Relaxed structures: ScInGa2N4

Biaxial strain was applied to ScInGa2N4 in the (0001) plane. Positive strain is tensile. The atoms and the rest of the lattice relaxed, so that the only stress is the imposed one.

ScInGa2N4 (R-3m), -2.4% biaxial strain in the (0001) plane, relaxed in PBEsol (Quantum ESPRESSO):
{"group": "R-3m", "cell": {"a": 3.046, "c": 30.574}, "sites": [["Ga", "6c", 0, 0, 0.2477], ["In", "3a", 0, 0, 0], ["N", "6c", 0, 0, 0.1245], ["N", "6c", 0, 0, 0.3804], ["Sc", "3b", 0, 0, 0.5]]}

ScInGa2N4 (R-3m), -2.4% biaxial strain in the (0001) plane, relaxed in r2SCAN (VASP):
{"group": "R-3m", "cell": {"a": 3.055, "c": 30.689}, "sites": [["Ga", "6c", 0, 0, 0.2481], ["In", "3a", 0, 0, 0], ["N", "6c", 0, 0, 0.124], ["N", "6c", 0, 0, 0.3801], ["Sc", "3b", 0, 0, 0.5]]}

ScInGa2N4 (R-3m), -1.2% biaxial strain in the (0001) plane, relaxed in PBEsol (Quantum ESPRESSO):
{"group": "R-3m", "cell": {"a": 3.083, "c": 30.399}, "sites": [["Ga", "6c", 0, 0, 0.2477], ["In", "3a", 0, 0, 0], ["N", "6c", 0, 0, 0.1246], ["N", "6c", 0, 0, 0.3804], ["Sc", "3b", 0, 0, 0.5]]}

ScInGa2N4 (R-3m), -1.2% biaxial strain in the (0001) plane, relaxed in r2SCAN (VASP):
{"group": "R-3m", "cell": {"a": 3.093, "c": 30.521}, "sites": [["Ga", "6c", 0, 0, 0.2481], ["In", "3a", 0, 0, 0], ["N", "6c", 0, 0, 0.124], ["N", "6c", 0, 0, 0.38], ["Sc", "3b", 0, 0, 0.5]]}

ScInGa2N4 (R-3m), +1.2% biaxial strain in the (0001) plane, relaxed in PBEsol (Quantum ESPRESSO):
{"group": "R-3m", "cell": {"a": 3.158, "c": 30.057}, "sites": [["Ga", "6c", 0, 0, 0.2476], ["In", "3a", 0, 0, 0], ["N", "6c", 0, 0, 0.1248], ["N", "6c", 0, 0, 0.3803], ["Sc", "3b", 0, 0, 0.5]]}

ScInGa2N4 (R-3m), +1.2% biaxial strain in the (0001) plane, relaxed in r2SCAN (VASP):
{"group": "R-3m", "cell": {"a": 3.168, "c": 30.194}, "sites": [["Ga", "6c", 0, 0, 0.248], ["In", "3a", 0, 0, 0], ["N", "6c", 0, 0, 0.1242], ["N", "6c", 0, 0, 0.3799], ["Sc", "3b", 0, 0, 0.5]]}

ScInGa2N4 (R-3m), +2.4% biaxial strain in the (0001) plane, relaxed in PBEsol (Quantum ESPRESSO):
{"group": "R-3m", "cell": {"a": 3.196, "c": 29.888}, "sites": [["Ga", "6c", 0, 0, 0.2476], ["In", "3a", 0, 0, 0], ["N", "6c", 0, 0, 0.1249], ["N", "6c", 0, 0, 0.3802], ["Sc", "3b", 0, 0, 0.5]]}

ScInGa2N4 (R-3m), +2.4% biaxial strain in the (0001) plane, relaxed in r2SCAN (VASP):
{"group": "R-3m", "cell": {"a": 3.205, "c": 30.035}, "sites": [["Ga", "6c", 0, 0, 0.248], ["In", "3a", 0, 0, 0], ["N", "6c", 0, 0, 0.1243], ["N", "6c", 0, 0, 0.3798], ["Sc", "3b", 0, 0, 0.5]]}

ScInGa2N4 (R-3m), +2.4% biaxial strain in the (0001) plane, other dimensions held, relaxed in PBEsol (Quantum ESPRESSO):
{"group": "R-3m", "cell": {"a": 3.196, "c": 30.227}, "sites": [["Ga", "6c", 0, 0, 0.2476], ["In", "3a", 0, 0, 0], ["N", "6c", 0, 0, 0.1249], ["N", "6c", 0, 0, 0.3802], ["Sc", "3b", 0, 0, 0.5]]}

ScInGa2N4 (R-3m), +2.4% biaxial strain in the (0001) plane, other dimensions held, relaxed in r2SCAN (VASP):
{"group": "R-3m", "cell": {"a": 3.205, "c": 30.358}, "sites": [["Ga", "6c", 0, 0, 0.2481], ["In", "3a", 0, 0, 0], ["N", "6c", 0, 0, 0.1243], ["N", "6c", 0, 0, 0.3798], ["Sc", "3b", 0, 0, 0.5]]}
